Hexagonal HfZrTiN3 from first principles

HfZrTiN3 was built from HfZrMoN3 (P63mc; itself made from HfN by substitution) by replacing Mo by Ti.

How was it computed?
We optimised the atoms and lattice with plane-wave r2SCAN in our DFT code, keeping the symmetry. For comparison we relaxed it with PBEsol (our DFT code).

Computing times, on virtual CPUs of a shared AMD EPYC server
Method | k-points | One run
r2SCAN (our DFT code) | 12×12×2 | 90 s on 1 CPU
PBEsol (our DFT code) | 12×12×2 | 56 s on 1 CPU
LAK (VASP) | 12×12×2 | not given
HSE06 (our DFT code) | 11×11×2 | 63 s on 6 CPUs
HISS (our DFT code) | 11×11×2 | 63 s on 6 CPUs
One run is the wall time to compute the 12-atom cell from scratch, at fixed geometry with those k-points, plus any analysis of its bands, orbitals and charges, which differs between methods.

The resistivity is only the part that phonons cause in a perfect, ordered crystal, by the Boltzmann equation with harmonic phonons and no thermal expansion. In tests, half of 74 compounds measured 1.1 to 2 times r2SCAN's value, or 1.2 to 2.1 times PBEsol's, in part from their defects. A quarter measured more, carbides often several times as much, and a few about a third less than was computed. Spin-orbit coupling is left out, and can matter with Hf: in tests with Ta, W, Re, Ir and Pt, leaving it out put the resistivity 4 to 36% low. The mean over directions is the inverse of the mean conductivity, and is near a polycrystal's value.

Where are the atoms?
The crystal is hexagonal, P63mc (No. 186), with a = 3.094 Å, c = 16.054 Å. Its sites are N 2a (0, 0, 0.0055), 2a (0, 0, 0.1629), 2a (0, 0, 0.3316); Zr 2b (1/3, 2/3, 0.4192); Ti 2b (1/3, 2/3, 0.0837); Hf 2b (2/3, 1/3, 0.2471).

What does the calculation predict?
Property | Method and value
Formation energy (eV/atom) | r2SCAN gives −1.816, PBEsol gives −1.807
Volume per atom (Å³) | r2SCAN gives 11.09, PBEsol gives 10.87
Resistivity from phonons at 300 K (mean over directions), in μΩ cm | r2SCAN gives 24.0, PBEsol gives 18.1
Bulk modulus (GPa) | PBEsol gives 273

It has no band gap in r2SCAN, and the states at the Fermi level are mainly Ti d, Zr d and Hf d. It has none in HSE06 or HISS either.

What is known of its stability?
At 0 K, r2SCAN finds no imaginary vibration in a supercell of 600 atoms.